Monoclinic In7GaP6As2 from first principles

The starting structure is that of InP (F-43m), with 1/4 of the P replaced by As and 1/8 of the In replaced by Ga in one ordered arrangement.

How was it computed?
The geometry is from LDA (Quantum ESPRESSO, 50 Ry cutoff) under symmetry constraints. Single-point runs followed with the hybrid HSE06@PBE (GPAW). Values from the machine-learned potential MACE-MPA-0+D3(BJ) follow a separate relaxation.

Computing times, on virtual CPUs of a shared server
Method | k-points | One run
LDA (Quantum ESPRESSO) | 4×6×2 | not given
SCAN (GPAW) | 4×6×2 | 11 min on 8 CPUs
HSE06@PBE (GPAW) | 2×3×1 | 69 s on 4 CPUs
MACE-MPA-0+D3(BJ) | n/a | under 1 s on 1 CPU
One run is the wall time to compute the 16-atom cell from scratch, at fixed geometry with those k-points, plus any analysis of its bands, orbitals and charges, which differs between methods.

The formation energy's elemental references include orthorhombic P.

Where are the atoms?
The crystal is monoclinic (Pm). Its primitive cell in POSCAR format:
In7GaP6As2
1.0
7.1256 0 0.0024
0 4.1185 0
-2.3707 0 13.4339
P Ga As In
6 1 2 7
Direct
0.1856 0 0.5627
0.1878 0.5 0.0592
0.6879 0 0.062
0.9369 0.5 0.3142
0.6904 0.5 0.5728
0.4507 0.5 0.8088
0.7427 0.5 0.7477
0.9209 0 0.805
0.4399 0 0.3157
0.9981 0 0.9982
0.7556 0 0.2488
0.9977 0.5 0.5025
0.504 0 0.5083
0.2552 0 0.7493
0.503 0.5 0.9975
0.2437 0.5 0.2473

What does the calculation predict?
Method | Band gap (eV) | Formation energy (eV/atom) | Volume per atom (Å³) | Bulk modulus (GPa)
LDA | 0.33 | −0.221 | 24.64 | n/a
HSE06@PBE | 1.30 | n/a | n/a | n/a
MACE-MPA-0+D3(BJ) | n/a | −0.198 | 25.85 | 70

In LDA the gap is direct; the valence edge is mainly P p and As p; the conduction edge is mainly In s and P s. The tight-binding model GFN1-xTB has no result, as it failed a test of convergence.

What is known of its stability?
At 0 K, MACE-MPA-0+D3(BJ) finds no imaginary vibration in a supercell of 32 atoms.